Relaxed structures: Ga3Al2P2Sb3

In Ga3Al2P2Sb3, every Ga atom was replaced by B or In. Each began in the structure of Ga3Al2P2Sb3, and the atoms and the lattice relaxed within its symmetry.

Ga3Al2P2Sb3 (R3m), relaxed in r2SCAN+SOC:
{"group": "R3m", "cell": {"a": 4.149, "c": 50.919}, "sites": [["Al", "3a", 0, 0, 0.0067], ["Al", "3a", 0, 0, 0.4001], ["Ga", "3a", 0, 0, 0.1977], ["Ga", "3a", 0, 0, 0.6018], ["Ga", "3a", 0, 0, 0.7934], ["P", "3a", 0, 0, 0.3533], ["P", "3a", 0, 0, 0.7468], ["Sb", "3a", 0, 0, 0.1459], ["Sb", "3a", 0, 0, 0.55], ["Sb", "3a", 0, 0, 0.9543]]}

Ga3Al2P2Sb3 (R3m), relaxed in B3LYP:
{"group": "R3m", "cell": {"a": 4.203, "c": 51.634}, "sites": [["Al", "3a", 0, 0, 0.6001], ["Al", "3a", 0, 0, 0.9934], ["Ga", "3a", 0, 0, 0.2067], ["Ga", "3a", 0, 0, 0.398], ["Ga", "3a", 0, 0, 0.8023], ["P", "3a", 0, 0, 0.2533], ["P", "3a", 0, 0, 0.6466], ["Sb", "3a", 0, 0, 0.0456], ["Sb", "3a", 0, 0, 0.4499], ["Sb", "3a", 0, 0, 0.8542]]}

B3Al2P2Sb3 (R3m), relaxed in PBEsol:
{"group": "R3m", "cell": {"a": 3.754, "c": 46.547}, "sites": [["Al", "3a", 0, 0, 0.0023], ["Al", "3a", 0, 0, 0.4049], ["B", "3a", 0, 0, 0.1974], ["B", "3a", 0, 0, 0.5952], ["B", "3a", 0, 0, 0.7992], ["P", "3a", 0, 0, 0.3541], ["P", "3a", 0, 0, 0.7568], ["Sb", "3a", 0, 0, 0.1488], ["Sb", "3a", 0, 0, 0.5466], ["Sb", "3a", 0, 0, 0.9447]]}

B3Al2P2Sb3 (R3m), relaxed in r2SCAN+SOC:
{"group": "R3m", "cell": {"a": 3.771, "c": 46.671}, "sites": [["Al", "3a", 0, 0, 0.5952], ["Al", "3a", 0, 0, 0.9974], ["B", "3a", 0, 0, 0.2011], ["B", "3a", 0, 0, 0.4047], ["B", "3a", 0, 0, 0.8026], ["P", "3a", 0, 0, 0.2435], ["P", "3a", 0, 0, 0.646], ["Sb", "3a", 0, 0, 0.055], ["Sb", "3a", 0, 0, 0.4533], ["Sb", "3a", 0, 0, 0.8513]]}

B3Al2P2Sb3 (R3m), relaxed in HSE06:
{"group": "R3m", "cell": {"a": 3.759, "c": 46.567}, "sites": [["Al", "3a", 0, 0, 0.5951], ["Al", "3a", 0, 0, 0.9976], ["B", "3a", 0, 0, 0.2008], ["B", "3a", 0, 0, 0.4048], ["B", "3a", 0, 0, 0.8026], ["P", "3a", 0, 0, 0.2433], ["P", "3a", 0, 0, 0.6459], ["Sb", "3a", 0, 0, 0.0553], ["Sb", "3a", 0, 0, 0.4534], ["Sb", "3a", 0, 0, 0.8512]]}

In3Al2P2Sb3 (R3m), relaxed in r2SCAN+SOC:
{"group": "R3m", "cell": {"a": 4.319, "c": 53.628}, "sites": [["Al", "3a", 0, 0, 0.0084], ["Al", "3a", 0, 0, 0.3976], ["In", "3a", 0, 0, 0.1973], ["In", "3a", 0, 0, 0.6043], ["In", "3a", 0, 0, 0.7904], ["P", "3a", 0, 0, 0.3533], ["P", "3a", 0, 0, 0.7426], ["Sb", "3a", 0, 0, 0.1452], ["Sb", "3a", 0, 0, 0.552], ["Sb", "3a", 0, 0, 0.9589]]}

In3Al2P2Sb3 (R3m), relaxed in B3LYP:
{"group": "R3m", "cell": {"a": 4.383, "c": 54.176}, "sites": [["Al", "3a", 0, 0, 0.0078], ["Al", "3a", 0, 0, 0.3975], ["In", "3a", 0, 0, 0.1976], ["In", "3a", 0, 0, 0.6042], ["In", "3a", 0, 0, 0.791], ["P", "3a", 0, 0, 0.3535], ["P", "3a", 0, 0, 0.743], ["Sb", "3a", 0, 0, 0.1452], ["Sb", "3a", 0, 0, 0.5518], ["Sb", "3a", 0, 0, 0.9584]]}

In3Al2P2Sb3 (R3m), held on the lattice of Ga3Al2P2Sb3, relaxed in r2SCAN:
{"group": "R3m", "cell": {"a": 4.15, "c": 50.906}, "sites": [["Al", "3a", 0, 0, 0.602], ["Al", "3a", 0, 0, 0.99], ["In", "3a", 0, 0, 0.2108], ["In", "3a", 0, 0, 0.3953], ["In", "3a", 0, 0, 0.803], ["P", "3a", 0, 0, 0.259], ["P", "3a", 0, 0, 0.6472], ["Sb", "3a", 0, 0, 0.04], ["Sb", "3a", 0, 0, 0.4476], ["Sb", "3a", 0, 0, 0.8552]]}

In3Al2P2Sb3 (R3m), held on the lattice of Ga3Al2P2Sb3, relaxed in PBEsol:
{"group": "R3m", "cell": {"a": 4.138, "c": 50.728}, "sites": [["Al", "3a", 0, 0, 0.0114], ["Al", "3a", 0, 0, 0.3979], ["In", "3a", 0, 0, 0.1967], ["In", "3a", 0, 0, 0.6051], ["In", "3a", 0, 0, 0.7883], ["P", "3a", 0, 0, 0.3525], ["P", "3a", 0, 0, 0.74], ["Sb", "3a", 0, 0, 0.1444], ["Sb", "3a", 0, 0, 0.5527], ["Sb", "3a", 0, 0, 0.9609]]}

In3Al2P2Sb3 (R3m), held on the lattice of Ga3Al2P2Sb3, relaxed in r2SCAN+SOC:
{"group": "R3m", "cell": {"a": 4.149, "c": 50.909}, "sites": [["Al", "3a", 0, 0, 0.01], ["Al", "3a", 0, 0, 0.398], ["In", "3a", 0, 0, 0.197], ["In", "3a", 0, 0, 0.6047], ["In", "3a", 0, 0, 0.7892], ["P", "3a", 0, 0, 0.3528], ["P", "3a", 0, 0, 0.741], ["Sb", "3a", 0, 0, 0.1448], ["Sb", "3a", 0, 0, 0.5524], ["Sb", "3a", 0, 0, 0.96]]}

In3Al2P2Sb3 (R3m), held on the lattice of Ga3Al2P2Sb3, relaxed in HSE06:
{"group": "R3m", "cell": {"a": 4.151, "c": 50.93}, "sites": [["Al", "3a", 0, 0, 0.0098], ["Al", "3a", 0, 0, 0.398], ["In", "3a", 0, 0, 0.1971], ["In", "3a", 0, 0, 0.6046], ["In", "3a", 0, 0, 0.7894], ["P", "3a", 0, 0, 0.3529], ["P", "3a", 0, 0, 0.7411], ["Sb", "3a", 0, 0, 0.1448], ["Sb", "3a", 0, 0, 0.5524], ["Sb", "3a", 0, 0, 0.9599]]}
